Relaxed structures: Be2MnCo

In Be2MnCo, one Co atom in 8 was replaced by Al, Ni or Ru. All runs used one cell of 32 atoms, in which the atoms and the lattice relaxed.

Al substituting for Co in Be2MnCo (Fm-3m), 1 in 8, spin-polarized, relaxed in PBEsol (Quantum ESPRESSO):
{"group": "Fm-3m", "cell": {"a": 10.559}, "sites": [["Al", "4b", 0, 0, 0.5], ["Be", "32f", 0.1259, 0.1259, 0.1259], ["Be", "32f", 0.1308, 0.1308, 0.3692], ["Co", "4a", 0, 0, 0], ["Co", "24d", 0, 0.25, 0.25], ["Mn", "8c", 0.25, 0.25, 0.25], ["Mn", "24e", 0, 0, 0.25]]}

Ni substituting for Co in Be2MnCo (Fm-3m), 1 in 8, spin-polarized, relaxed in PBEsol (Quantum ESPRESSO):
{"group": "Fm-3m", "cell": {"a": 10.501}, "sites": [["Be", "32f", 0.1251, 0.1251, 0.3749], ["Be", "32f", 0.1253, 0.1253, 0.1253], ["Co", "4a", 0, 0, 0], ["Co", "24d", 0, 0.25, 0.25], ["Mn", "8c", 0.25, 0.25, 0.25], ["Mn", "24e", 0, 0, 0.2485], ["Ni", "4b", 0, 0, 0.5]]}

Ru substituting for Co in Be2MnCo (Fm-3m), 1 in 8, spin-polarized, relaxed in PBEsol (Quantum ESPRESSO):
{"group": "Fm-3m", "cell": {"a": 10.562}, "sites": [["Be", "32f", 0.1262, 0.1262, 0.1262], ["Be", "32f", 0.1274, 0.1274, 0.3726], ["Co", "4a", 0, 0, 0], ["Co", "24d", 0, 0.25, 0.25], ["Mn", "8c", 0.25, 0.25, 0.25], ["Mn", "24e", 0, 0, 0.2467], ["Ru", "4b", 0, 0, 0.5]]}
